Relaxed structures: Cd2Zn4S3Se3

One point defect at a time was put into Cd2Zn4S3Se3: S vacancy (site 2 of 3); Zn vacancy (site 2 of 4); Cd vacancy (site 2 of 2). The perfect cell has 24 atoms. Its lattice was held, and the atoms relaxed.

Cd2Zn4S3Se3 (Pm), relaxed in r2SCAN+D4:
{"group": "Pm", "cell": {"a": 6.96, "b": 3.972, "c": 9.852, "beta": 90.14}, "sites": [["Cd", "1b", 0.182, 0.5, 0.4075], ["Cd", "1b", 0.835, 0.5, 0.0785], ["S", "1b", 0.1821, 0.5, 0.1514], ["S", "1b", 0.5146, 0.5, 0.5102], ["S", "1b", 0.8326, 0.5, 0.8219], ["Se", "1a", 0.3344, 0, 0.8294], ["Se", "1a", 0.6447, 0, 0.1834], ["Se", "1a", 0.987, 0, 0.5072], ["Zn", "1a", 0.3286, 0, 0.0779], ["Zn", "1a", 0.6564, 0, 0.4315], ["Zn", "1a", 0.9931, 0, 0.7537], ["Zn", "1b", 0.5095, 0.5, 0.7473]]}

A neutral S vacancy (site 2 of 3) in Cd2Zn4S3Se3 (Pm), 24-atom cell, relaxed in r2SCAN:
23
Lattice="0 7.9731 0 -6.9848 -3.9865 -0.0151 0.0105 3.9865 9.8931" pbc="T T T"
Se -4.753 0.006 1.679
Se -4.753 3.981 1.679
S -1.246 1.993 1.776
S -1.326 5.98 1.831
Zn -3.506 1.993 2.45
Zn -0.157 4.016 2.494
Zn -0.157 7.944 2.494
Zn -3.594 5.98 2.669
S -3.513 1.993 4.832
Se -0.015 3.839 4.914
Se -0.015 8.121 4.914
Cd -4.77 5.98 5.222
Zn -2.227 3.662 5.759
Zn -2.227 8.298 5.759
Cd -5.899 1.993 5.872
Se -2.497 3.977 8.122
Se -2.497 7.983 8.122
S -5.704 5.98 8.177
S -5.721 1.993 8.392
Zn -4.773 4.05 9.088
Cd -1.139 5.98 9.134
Zn -4.773 7.909 9.088
Cd -1.06 9.966 9.15

A neutral S vacancy (site 2 of 3) in Cd2Zn4S3Se3 (Pm), 24-atom cell, relaxed in PBEsol:
23
Lattice="0 7.9226 0 -6.9356 -3.9613 -0.0124 0.0067 3.9613 9.82" pbc="T T T"
Se -4.722 0.007 1.674
Se -4.722 3.954 1.674
S -1.234 1.981 1.763
S -1.301 5.942 1.811
Zn -3.475 1.981 2.444
Zn -0.159 3.984 2.491
Zn -0.159 7.9 2.491
Zn -3.555 5.942 2.597
S -3.509 1.981 4.8
Se -0.008 3.783 4.896
Se -0.008 8.101 4.896
Cd -4.69 5.942 5.228
Zn -2.245 3.674 5.701
Zn -2.245 8.21 5.701
Cd -5.883 1.981 5.813
Se -2.483 3.952 8.071
S -5.662 5.942 8.105
Se -2.483 7.932 8.071
S -5.686 1.981 8.321
Zn -4.746 4.02 9.022
Zn -4.746 7.864 9.022
Cd -1.132 5.942 9.066
Cd -1.05 9.903 9.069

A neutral S vacancy (site 2 of 3) in Cd2Zn4S3Se3 (Pm), 24-atom cell, relaxed in r2SCAN+D4:
23
Lattice="0 7.9439 0 -6.9603 -3.9719 -0.0123 0.0065 3.9719 9.8524" pbc="T T T"
Se -4.734 0.001 1.677
Se -4.734 3.971 1.677
S -1.241 1.986 1.769
S -1.319 5.958 1.824
Zn -3.495 1.986 2.44
Zn -0.154 4 2.485
Zn -0.154 7.916 2.485
Zn -3.575 5.958 2.674
S -3.51 1.986 4.809
Se -0.016 3.815 4.899
Se -0.016 8.1 4.899
Cd -4.744 5.958 5.241
Zn -2.238 3.67 5.719
Zn -2.238 8.246 5.719
Cd -5.887 1.986 5.846
Se -2.493 3.963 8.084
S -5.682 5.958 8.136
Se -2.493 7.953 8.084
S -5.703 1.986 8.359
Zn -4.757 4.033 9.054
Cd -1.139 5.958 9.096
Zn -4.757 7.883 9.054
Cd -1.059 9.93 9.106

A neutral Zn vacancy (site 2 of 4) in Cd2Zn4S3Se3 (Pm), 24-atom cell, relaxed in r2SCAN:
23
Lattice="0 7.9731 0 -6.9848 -3.9865 -0.0151 0.0105 3.9865 9.8931" pbc="T T T"
Se -4.641 3.987 1.642
Se -4.628 0 1.672
S -1.169 1.997 1.741
S -1.169 5.976 1.741
Zn -0.032 3.987 2.416
Zn -0.002 7.973 2.383
Zn -3.443 2.036 2.482
Zn -3.443 5.937 2.482
S -3.382 1.993 4.849
S -3.382 5.98 4.849
Se -0.067 3.987 4.873
Se -0.098 7.973 4.858
Zn -2.386 3.987 5.64
Zn -2.4 7.973 5.695
Cd -5.704 2.009 5.907
Cd -5.704 5.964 5.907
Se -2.443 3.987 8.102
Se -2.654 7.973 8.12
S -5.677 2.012 8.387
S -5.677 5.961 8.387
Zn -4.724 3.987 9.075
Cd -1.104 6.063 9.07
Cd -1.104 9.883 9.07

A neutral Zn vacancy (site 2 of 4) in Cd2Zn4S3Se3 (Pm), 24-atom cell, relaxed in PBEsol:
23
Lattice="0 7.9226 0 -6.9356 -3.9613 -0.0124 0.0067 3.9613 9.82" pbc="T T T"
Se -4.604 3.961 1.582
Se -4.593 0 1.659
S -1.16 1.984 1.723
S -1.16 5.939 1.723
Zn -6.928 3.961 2.348
Zn -0.033 3.961 2.392
Zn -3.42 2.031 2.463
Zn -3.42 5.892 2.463
S -3.366 1.981 4.817
Se -0.067 3.961 4.839
S -3.366 5.941 4.817
Se -0.105 7.923 4.826
Zn -2.376 3.961 5.608
Zn -2.395 7.923 5.676
Cd -5.669 2 5.869
Cd -5.669 5.922 5.869
Se -2.417 3.961 8.054
Se -2.68 7.923 8.093
S -5.624 1.976 8.332
S -5.624 5.947 8.332
Zn -4.698 3.961 9
Cd -1.09 6.04 8.996
Cd -1.09 9.805 8.996

A neutral Zn vacancy (site 2 of 4) in Cd2Zn4S3Se3 (Pm), 24-atom cell, relaxed in r2SCAN+D4:
23
Lattice="0 7.9439 0 -6.9603 -3.9719 -0.0123 0.0065 3.9719 9.8524" pbc="T T T"
Se -4.631 3.972 1.62
Se -4.614 0 1.668
S -1.167 1.99 1.734
S -1.167 5.954 1.734
Zn -0.034 3.972 2.406
Zn -0.005 7.944 2.371
Zn -3.434 2.03 2.467
Zn -3.434 5.914 2.467
S -3.374 1.987 4.826
S -3.374 5.957 4.826
Se -0.097 7.944 4.842
Se -0.068 3.972 4.855
Zn -2.381 3.972 5.616
Zn -2.396 7.944 5.671
Cd -5.683 2 5.894
Cd -5.683 5.944 5.894
Se -2.437 3.972 8.069
Se -2.658 7.944 8.091
S -5.65 1.989 8.369
S -5.65 5.955 8.369
Zn -4.714 3.972 9.038
Cd -1.101 6.043 9.029
Cd -1.101 9.845 9.029

A neutral Cd vacancy (site 2 of 2) in Cd2Zn4S3Se3 (Pm), 24-atom cell, relaxed in r2SCAN:
23
Lattice="0 7.9731 0 -6.9848 -3.9865 -0.0151 0.0105 3.9865 9.8931" pbc="T T T"
Se -4.659 -0.015 1.67
S -1.187 1.993 1.749
Se -4.659 4.001 1.67
S -1.142 5.98 1.793
Zn -3.45 1.993 2.49
Zn -0.057 3.967 2.521
Zn -3.408 5.98 2.544
Zn -0.057 7.993 2.521
S -3.423 1.993 4.84
S -3.387 5.98 4.848
Se -0.031 3.771 4.947
Se -0.031 8.189 4.947
Zn -2.39 4.011 5.578
Zn -2.39 7.948 5.578
Cd -5.809 1.993 5.782
Se -2.467 3.957 8.076
Se -2.467 8.003 8.076
S -5.699 1.993 8.347
S -5.682 5.98 8.263
Zn -4.725 4.047 9.076
Cd -1.134 5.98 9.097
Zn -4.725 7.913 9.076
Cd -1.028 9.966 9.123

A neutral Cd vacancy (site 2 of 2) in Cd2Zn4S3Se3 (Pm), 24-atom cell, relaxed in PBEsol:
23
Lattice="0 7.9226 0 -6.9356 -3.9613 -0.0124 0.0067 3.9613 9.82" pbc="T T T"
Se -4.63 -0.017 1.656
S -1.181 1.981 1.732
Se -4.63 3.978 1.656
S -1.13 5.942 1.79
Zn -3.427 1.981 2.472
Zn -0.059 3.938 2.512
Zn -3.382 5.942 2.531
Zn -0.059 7.946 2.512
S -3.406 1.981 4.809
S -3.383 5.942 4.824
Se -0.014 3.709 4.927
Se -0.014 8.175 4.927
Zn -2.366 3.988 5.533
Zn -2.366 7.896 5.533
Cd -5.783 1.981 5.726
Se -2.45 3.924 8.02
Se -2.45 7.96 8.02
S -5.651 5.942 8.169
S -5.665 1.981 8.274
Zn -4.703 4.024 9.006
Cd -1.13 5.942 9.026
Zn -4.703 7.86 9.006
Cd -1.014 9.903 9.072

A neutral Cd vacancy (site 2 of 2) in Cd2Zn4S3Se3 (Pm), 24-atom cell, relaxed in r2SCAN+D4:
23
Lattice="0 7.9439 0 -6.9603 -3.9719 -0.0123 0.0065 3.9719 9.8524" pbc="T T T"
Se -4.645 -0.014 1.661
S -1.184 1.986 1.743
Se -4.645 3.986 1.661
S -1.136 5.958 1.794
Zn -3.44 1.986 2.479
Zn -0.055 3.95 2.517
Zn -3.398 5.958 2.536
Zn -0.055 7.966 2.517
S -3.415 1.986 4.821
S -3.391 5.958 4.835
Se -0.025 3.74 4.938
Se -0.025 8.176 4.938
Zn -2.382 3.997 5.555
Zn -2.382 7.919 5.555
Cd -5.796 1.986 5.756
Se -2.461 3.938 8.045
Se -2.461 7.978 8.045
S -5.665 5.958 8.207
S -5.683 1.986 8.313
Zn -4.714 4.034 9.034
Zn -4.714 7.882 9.034
Cd -1.135 5.958 9.059
Cd -1.02 9.93 9.092
